Relaxed structures: Ga2PSb

Films of Ga2PSb were cut with (100) or (110) faces. Each has the bulk's composition, and bare surfaces. Indices refer to the conventional cell of the ordered crystal (Pmn21). The in-plane lattice was held at the bulk's, and all atoms relaxed.

The (110) surface of Ga2PSb (Pmn21), 10.7 Å film, relaxed in PBE (VASP):
24
Lattice="6.7771 0 0 0 8.2776 0 0 0 21.4646" pbc="T T F"
Sb 4.107 5.571 6.105
P 4.217 1.695 6.539
Ga 6.539 5.49 7.006
Ga 6.396 1.707 7.232
Ga 3.705 7.846 7.494
Sb 1.003 7.746 7.626
Ga 3.418 3.575 7.816
P 0.888 3.605 7.901
P 4.265 3.671 10.113
Sb 4.315 7.69 10.087
Ga 6.706 3.726 10.159
Ga 0.192 7.569 10.214
Ga 3.581 1.689 11.251
Ga 3.317 5.531 11.306
Sb 0.926 1.567 11.378
P 0.876 5.586 11.352
Ga 0.029 5.683 13.649
P 4.276 5.653 13.563
Sb 4.391 1.511 13.838
Ga 0.316 1.411 13.971
Ga 3.008 7.55 14.233
Ga 3.151 3.768 14.459
P 0.829 7.563 14.926
Sb 0.718 3.687 15.36
